Orthorhombic Nd2VB2 from first principles

The starting structure is that of Nd2ReC2 (Pnma), with Re replaced by V, and C replaced by B.

VASP relaxed the atoms and the lattice in PBE, with PBE PAW potentials (B, V_pv, Nd_3), a 520 eV cutoff, Gaussian smearing of 0.1 eV and 4×5×3 k-points along the computed cell's own vectors. The spins are collinear and spin–orbit coupling is left out, so no moment has an orbital part. An atom's moment is the part within a sphere round it, so the atoms' moments needn't add up to the cell's. In a test, such moments on V to Ni lay typically 0.2 to 0.4 μB from measured ordered moments. In a test, a search of spin orders like the one below ended with antiparallel spins for three in four known antiferromagnets, and with parallel ones for seven in eight ferromagnets.

Computing times, on virtual CPUs of a shared Intel Xeon server
Method | k-points | Work | Runs | Total CPU time
PBE (VASP) | 4×5×3 | 1 cell of 20 atoms, relaxed | 5 | 2.9 h
A total includes any relaxation, mostly from another method's geometry, and further runs for band edges, spin states, other properties or references, whose cells and meshes can differ.

The 4f electrons of Nd are frozen in the core, as in Nd³⁺, so no computed moment includes theirs. By Hund's rules the free ion has 3.27 μB, from spin and orbit together, and a crystal's field can lower that. The PBE formation energy is against the pure elements, each relaxed by the same method, and has no fitted corrections. In a test on known compounds, such values lay typically 0.05 eV per atom from measured enthalpies, and over 0.18 in one case of ten.

The crystal is orthorhombic (Pnma). Its 20-atom cell in extended XYZ format, in Å:
20
Lattice="6.8656 0 0 0 5.4307 0 0 0 10.8686" pbc="T T T"
B 1.367 1.358 0.43
B 2.066 4.073 5.864
B 4.8 1.358 5.004
B 5.499 4.073 10.439
B 3.88 1.358 8.176
B 6.418 4.073 2.741
B 0.447 1.358 8.127
B 2.985 4.073 2.693
V 5.513 1.358 6.909
V 4.786 4.073 1.474
V 2.08 1.358 9.394
V 1.353 4.073 3.96
Nd 6.665 1.358 2.956
Nd 3.634 4.073 8.39
Nd 3.232 1.358 2.478
Nd 0.201 4.073 7.912
Nd 2.132 1.358 6
Nd 1.301 4.073 0.566
Nd 5.565 1.358 10.303
Nd 4.734 4.073 4.868

Spin moments in μB, without the 4f electrons of Nd, in the same order of atoms:
PBE: −0.03 −0.03 −0.03 −0.03 −0.02 −0.02 −0.02 −0.02 0.87 0.87 0.87 0.87 0.00 0.00 0.00 0.00 −0.03 −0.03 −0.03 −0.03

Net spin moment of the 20-atom cell, without the 4f electrons of Nd: PBE gives 3.84 μB
Formation energy: PBE gives 0.211 eV/atom
Volume: PBE gives 20.26 Å³ per atom

In PBE the state given has parallel spins, and no gap or one of under 0.1 eV. Its spins started with sizes of 2.5 μB on V. The crystal was first relaxed from a start with parallel spins, and two other patterns of signs were then tried at that geometry. The first state is the one given. The nearest other had antiparallel spins that cancel, and lay 7 meV per atom of V above it. So small a difference leaves the true order open. The relaxation kept the symmetry of the atoms and their starting spins. Any distortions of under 0.02 Å were then averaged out.

As the formation energy is positive, the crystal is unstable against its elements in this method.